Relaxed structures: Ca3Y

One point defect at a time was put into Ca3Y: Ca vacancy (site 1 of 3); Ca vacancy (site 2 of 3); Y vacancy. The perfect cell has 32 atoms. Its lattice was held, and the atoms relaxed.

Ca3Y (P4/nmm), relaxed in r2SCAN (our DFT code):
{"group": "P4/nmm", "origin": 2, "cell": {"a": 3.879, "c": 21.443}, "sites": [["Ca", "2c", 0.25, 0.25, 0.0662], ["Ca", "2c", 0.25, 0.25, 0.3304], ["Ca", "2c", 0.25, 0.25, 0.8013], ["Y", "2c", 0.25, 0.25, 0.5498]]}

Ca3Y (P4/nmm), relaxed in LDA (CP2K):
{"group": "P4/nmm", "origin": 2, "cell": {"a": 3.725, "c": 21.218}, "sites": [["Ca", "2c", 0.25, 0.25, 0.0664], ["Ca", "2c", 0.25, 0.25, 0.332], ["Ca", "2c", 0.25, 0.25, 0.8007], ["Y", "2c", 0.25, 0.25, 0.5499]]}

A neutral Ca vacancy (site 1 of 3) in Ca3Y (P4/nmm), 32-atom cell, relaxed in r2SCAN (our DFT code):
{"group": "I4mm", "cell": {"a": 7.758, "c": 42.887}, "sites": [["Ca", "2a", 0, 0, 0.1654], ["Ca", "2a", 0, 0, 0.4011], ["Ca", "2a", 0, 0, 0.5331], ["Ca", "2a", 0, 0, 0.6647], ["Ca", "2a", 0, 0, 0.9007], ["Ca", "4b", 0, 0.5, 0.0331], ["Ca", "4b", 0, 0.5, 0.1644], ["Ca", "4b", 0, 0.5, 0.4016], ["Ca", "8c", 0.249, 0.249, 0.4674], ["Ca", "8c", 0.2492, 0.2492, 0.335], ["Ca", "8c", 0.2495, 0.2495, 0.5988], ["Y", "2a", 0, 0, 0.2745], ["Y", "2a", 0, 0, 0.7753], ["Y", "4b", 0, 0.5, 0.2749], ["Y", "8c", 0.2492, 0.2492, 0.7249]]}

A neutral Ca vacancy (site 1 of 3) in Ca3Y (P4/nmm), 32-atom cell, relaxed in PBEsol (our DFT code):
{"group": "I4mm", "cell": {"a": 7.507, "c": 42.79}, "sites": [["Ca", "2a", 0, 0, 0.1647], ["Ca", "2a", 0, 0, 0.4017], ["Ca", "2a", 0, 0, 0.5328], ["Ca", "2a", 0, 0, 0.6643], ["Ca", "2a", 0, 0, 0.9013], ["Ca", "4b", 0, 0.5, 0.0329], ["Ca", "4b", 0, 0.5, 0.164], ["Ca", "4b", 0, 0.5, 0.4021], ["Ca", "8c", 0.2494, 0.2494, 0.4676], ["Ca", "8c", 0.2496, 0.2496, 0.3355], ["Ca", "8c", 0.2498, 0.2498, 0.5983], ["Y", "2a", 0, 0, 0.2751], ["Y", "2a", 0, 0, 0.7754], ["Y", "4b", 0, 0.5, 0.2753], ["Y", "8c", 0.2496, 0.2496, 0.7245]]}

A neutral Ca vacancy (site 1 of 3) in Ca3Y (P4/nmm), 32-atom cell, relaxed in LDA (CP2K):
{"group": "I4mm", "cell": {"a": 7.45, "c": 42.436}, "sites": [["Ca", "2a", 0, 0, 0.166], ["Ca", "2a", 0, 0, 0.4007], ["Ca", "2a", 0, 0, 0.5332], ["Ca", "2a", 0, 0, 0.6657], ["Ca", "2a", 0, 0, 0.9004], ["Ca", "4b", 0, 0.5, 0.0332], ["Ca", "4b", 0, 0.5, 0.1653], ["Ca", "4b", 0, 0.5, 0.4012], ["Ca", "8c", 0.2496, 0.2496, 0.4673], ["Ca", "8c", 0.2497, 0.2497, 0.3342], ["Ca", "8c", 0.2499, 0.2499, 0.5992], ["Y", "2a", 0, 0, 0.2748], ["Y", "2a", 0, 0, 0.775], ["Y", "4b", 0, 0.5, 0.2749], ["Y", "8c", 0.2497, 0.2497, 0.7249]]}

A neutral Ca vacancy (site 2 of 3) in Ca3Y (P4/nmm), 32-atom cell, relaxed in r2SCAN (our DFT code):
{"group": "I4mm", "cell": {"a": 7.758, "c": 42.887}, "sites": [["Ca", "2a", 0, 0, 0.0338], ["Ca", "2a", 0, 0, 0.4002], ["Ca", "2a", 0, 0, 0.5345], ["Ca", "2a", 0, 0, 0.6659], ["Ca", "2a", 0, 0, 0.901], ["Ca", "4b", 0, 0.5, 0.035], ["Ca", "4b", 0, 0.5, 0.165], ["Ca", "4b", 0, 0.5, 0.4007], ["Ca", "8c", 0.2491, 0.2491, 0.4676], ["Ca", "8c", 0.2492, 0.2492, 0.834], ["Ca", "8c", 0.2497, 0.2497, 0.101], ["Y", "2a", 0, 0, 0.2751], ["Y", "2a", 0, 0, 0.7731], ["Y", "4b", 0, 0.5, 0.2728], ["Y", "8c", 0.248, 0.248, 0.2236]]}

A neutral Ca vacancy (site 2 of 3) in Ca3Y (P4/nmm), 32-atom cell, relaxed in PBEsol (our DFT code):
{"group": "I4mm", "cell": {"a": 7.507, "c": 42.79}, "sites": [["Ca", "2a", 0, 0, 0.0333], ["Ca", "2a", 0, 0, 0.4011], ["Ca", "2a", 0, 0, 0.534], ["Ca", "2a", 0, 0, 0.6649], ["Ca", "2a", 0, 0, 0.9015], ["Ca", "4b", 0, 0.5, 0.0343], ["Ca", "4b", 0, 0.5, 0.1644], ["Ca", "4b", 0, 0.5, 0.4013], ["Ca", "8c", 0.2495, 0.2495, 0.4677], ["Ca", "8c", 0.2496, 0.2496, 0.0998], ["Ca", "8c", 0.2498, 0.2498, 0.8347], ["Y", "2a", 0, 0, 0.2753], ["Y", "2a", 0, 0, 0.7742], ["Y", "4b", 0, 0.5, 0.2739], ["Y", "8c", 0.2494, 0.2494, 0.2235]]}

A neutral Ca vacancy (site 2 of 3) in Ca3Y (P4/nmm), 32-atom cell, relaxed in LDA (CP2K):
{"group": "I4mm", "cell": {"a": 7.45, "c": 42.436}, "sites": [["Ca", "2a", 0, 0, 0.0337], ["Ca", "2a", 0, 0, 0.4001], ["Ca", "2a", 0, 0, 0.5344], ["Ca", "2a", 0, 0, 0.6666], ["Ca", "2a", 0, 0, 0.9005], ["Ca", "4b", 0, 0.5, 0.0348], ["Ca", "4b", 0, 0.5, 0.1659], ["Ca", "4b", 0, 0.5, 0.4003], ["Ca", "8c", 0.2494, 0.2494, 0.1011], ["Ca", "8c", 0.2496, 0.2496, 0.4674], ["Ca", "8c", 0.2496, 0.2496, 0.8333], ["Y", "2a", 0, 0, 0.275], ["Y", "2a", 0, 0, 0.7736], ["Y", "4b", 0, 0.5, 0.2735], ["Y", "8c", 0.2486, 0.2486, 0.2239]]}

A neutral Y vacancy in Ca3Y (P4/nmm), 32-atom cell, relaxed in r2SCAN (our DFT code):
{"group": "I4mm", "cell": {"a": 7.758, "c": 42.887}, "sites": [["Ca", "2a", 0, 0, 0.0341], ["Ca", "2a", 0, 0, 0.1658], ["Ca", "2a", 0, 0, 0.3994], ["Ca", "2a", 0, 0, 0.533], ["Ca", "2a", 0, 0, 0.6711], ["Ca", "2a", 0, 0, 0.8967], ["Ca", "4b", 0, 0.5, 0.0335], ["Ca", "4b", 0, 0.5, 0.1705], ["Ca", "4b", 0, 0.5, 0.3966], ["Ca", "8c", 0.246, 0.246, 0.3298], ["Ca", "8c", 0.2481, 0.2481, 0.6015], ["Ca", "8c", 0.2485, 0.2485, 0.9655], ["Y", "2a", 0, 0, 0.7731], ["Y", "4b", 0, 0.5, 0.2735], ["Y", "8c", 0.2423, 0.2423, 0.2291]]}

A neutral Y vacancy in Ca3Y (P4/nmm), 32-atom cell, relaxed in PBEsol (our DFT code):
{"group": "I4mm", "cell": {"a": 7.507, "c": 42.79}, "sites": [["Ca", "2a", 0, 0, 0.0331], ["Ca", "2a", 0, 0, 0.1651], ["Ca", "2a", 0, 0, 0.4008], ["Ca", "2a", 0, 0, 0.5327], ["Ca", "2a", 0, 0, 0.6668], ["Ca", "2a", 0, 0, 0.8993], ["Ca", "4b", 0, 0.5, 0.0329], ["Ca", "4b", 0, 0.5, 0.1673], ["Ca", "4b", 0, 0.5, 0.3988], ["Ca", "8c", 0.2478, 0.2478, 0.333], ["Ca", "8c", 0.2492, 0.2492, 0.9662], ["Ca", "8c", 0.2495, 0.2495, 0.5996], ["Y", "2a", 0, 0, 0.7749], ["Y", "4b", 0, 0.5, 0.2759], ["Y", "8c", 0.2498, 0.2498, 0.2267]]}

A neutral Y vacancy in Ca3Y (P4/nmm), 32-atom cell, relaxed in LDA (CP2K):
{"group": "I4mm", "cell": {"a": 7.45, "c": 42.436}, "sites": [["Ca", "2a", 0, 0, 0.0337], ["Ca", "2a", 0, 0, 0.1665], ["Ca", "2a", 0, 0, 0.3996], ["Ca", "2a", 0, 0, 0.5331], ["Ca", "2a", 0, 0, 0.6694], ["Ca", "2a", 0, 0, 0.8976], ["Ca", "4b", 0, 0.5, 0.0334], ["Ca", "4b", 0, 0.5, 0.1694], ["Ca", "4b", 0, 0.5, 0.3974], ["Ca", "8c", 0.2469, 0.2469, 0.3307], ["Ca", "8c", 0.2491, 0.2491, 0.601], ["Ca", "8c", 0.2491, 0.2491, 0.9657], ["Y", "2a", 0, 0, 0.7741], ["Y", "4b", 0, 0.5, 0.2749], ["Y", "8c", 0.2465, 0.2465, 0.2277]]}
